Relaxed structures: TaNb3S4Se4

One point defect at a time was put into TaNb3S4Se4: Nb vacancy (site 1 of 3); S interstitial. The perfect cell has 36 atoms. Its lattice was held, and the atoms relaxed.

TaNb3S4Se4 (P3m1), relaxed in r2SCAN+D3(BJ):
{"group": "P3m1", "cell": {"a": 3.392, "c": 24.766}, "sites": [["Nb", "1a", 0, 0, 0.7561], ["Nb", "1a", 0, 0, 0.9951], ["Nb", "1c", "2/3", "1/3", 0.5053], ["S", "1b", "1/3", "2/3", 0.6939], ["S", "1b", "1/3", "2/3", 0.8176], ["S", "1c", "2/3", "1/3", 0.0571], ["S", "1c", "2/3", "1/3", 0.9334], ["Se", "1a", 0, 0, 0.4371], ["Se", "1a", 0, 0, 0.5731], ["Se", "1b", "1/3", "2/3", 0.1761], ["Se", "1b", "1/3", "2/3", 0.3115], ["Ta", "1a", 0, 0, 0.2436]]}

A neutral Nb vacancy (site 1 of 3) in TaNb3S4Se4 (P3m1), 36-atom cell, relaxed in r2SCAN+D3(BJ):
35
Lattice="0 5.8758 0 -5.0886 -2.9379 0 0 0 24.7655" pbc="T T T"
S -2.142 -1.237 1.299
S -3.55 1.732 1.423
S -0.275 1.935 1.423
Se -3.434 -1.983 4.316
Se -1.756 0.929 4.326
Se -0.073 3.89 4.326
Ta -3.488 -0.007 6.002
Ta -0.019 -0.011 5.996
Ta -1.75 2.858 6.002
Se -3.435 -1.983 7.676
Se -1.749 0.933 7.684
Se -0.066 3.894 7.684
Se -5.069 -2.927 10.79
Se -3.372 0.012 10.79
Se -1.675 2.949 10.79
Nb -5.064 -0.968 12.479
Nb -1.677 -0.968 12.479
Nb -3.37 1.974 12.479
Se -5.065 -2.925 14.16
Se -3.368 0.015 14.16
Se -1.671 2.951 14.16
S -3.262 -1.883 17.159
S -4.957 1.053 17.159
S -1.566 1.056 17.159
Nb -4.954 -2.86 18.696
Nb -3.259 0.074 18.695
Nb -1.565 3.016 18.695
S -3.255 -1.879 20.231
S -4.955 1.06 20.22
S -1.56 1.055 20.22
S -3.228 1.751 22.98
S -0.098 2.204 22.98
S -1.354 -0.782 24.177
Nb -3.686 0.022 24.623
Nb -1.824 2.672 24.623

A neutral Nb vacancy (site 1 of 3) in TaNb3S4Se4 (P3m1), 36-atom cell, relaxed in PBE+D3(BJ):
35
Lattice="0 5.8241 0 -5.0438 -2.912 0 0 0 23.96" pbc="T T T"
S -2.03 -1.172 1.326
S -3.521 1.779 1.425
S -0.22 1.885 1.425
Se -3.372 -1.947 4.056
Se -1.711 0.955 4.075
Se -0.028 3.864 4.075
Ta -3.397 -0.004 5.775
Ta -0.01 -0.006 5.754
Ta -1.701 2.884 5.775
Se -3.384 -1.954 7.469
Se -1.698 0.955 7.476
Se -0.022 3.876 7.476
Se -5.031 -2.905 10.364
Se -3.349 0.007 10.364
Se -1.668 2.92 10.364
Nb -5.029 -0.963 12.074
Nb -1.668 -0.963 12.075
Nb -3.349 1.951 12.074
Se -5.029 -2.904 13.778
Se -3.347 0.009 13.777
Se -1.665 2.92 13.777
S -3.293 -1.901 16.568
S -4.972 1.011 16.57
S -1.61 1.012 16.57
Nb -4.967 -2.868 18.123
Nb -3.29 0.04 18.115
Nb -1.61 2.955 18.115
S -3.286 -1.897 19.661
S -4.971 1.011 19.654
S -1.61 1.013 19.654
S -3.194 1.775 22.186
S -0.06 2.17 22.186
S -1.296 -0.748 23.326
Nb -3.615 0.028 23.84
Nb -1.783 2.679 23.84

A neutral S interstitial in TaNb3S4Se4 (P3m1), 36-atom cell, relaxed in r2SCAN+D3(BJ):
{"group": "P31m", "cell": {"a": 5.876, "c": 24.766}, "sites": [["Nb", "1a", 0, 0, 0.5064], ["Nb", "2b", "1/3", "2/3", 0.5112], ["Nb", "3c", 0, 0.6667, 0.9928], ["Nb", "3c", 0, 0.6671, 0.7574], ["S", "1a", 0, 0, 0.0548], ["S", "1a", 0, 0, 0.4039], ["S", "1a", 0, 0, 0.9313], ["S", "2b", "1/3", "2/3", 0.0548], ["S", "2b", "1/3", "2/3", 0.9313], ["S", "3c", 0, 0.3337, 0.8187], ["S", "3c", 0, 0.3342, 0.6952], ["Se", "3c", 0, 0.3331, 0.1703], ["Se", "3c", 0, 0.3342, 0.3054], ["Se", "3c", 0, 0.6189, 0.4392], ["Se", "3c", 0, 0.6736, 0.5778], ["Ta", "3c", 0, 0.6664, 0.2375]]}

A neutral S interstitial in TaNb3S4Se4 (P3m1), 36-atom cell, relaxed in PBE+D3(BJ):
{"group": "P31m", "cell": {"a": 5.824, "c": 23.96}, "sites": [["Nb", "1a", 0, 0, 0.5072], ["Nb", "2b", "1/3", "2/3", 0.5118], ["Nb", "3c", 0, 0.6668, 0.9927], ["Nb", "3c", 0, 0.6669, 0.7584], ["S", "1a", 0, 0, 0.0571], ["S", "1a", 0, 0, 0.4002], ["S", "1a", 0, 0, 0.9287], ["S", "2b", "1/3", "2/3", 0.0571], ["S", "2b", "1/3", "2/3", 0.9287], ["S", "3c", 0, 0.3335, 0.822], ["S", "3c", 0, 0.3342, 0.6936], ["Se", "3c", 0, 0.3338, 0.1662], ["Se", "3c", 0, 0.3352, 0.3078], ["Se", "3c", 0, 0.6172, 0.4366], ["Se", "3c", 0, 0.6734, 0.5815], ["Ta", "3c", 0, 0.6685, 0.2366]]}
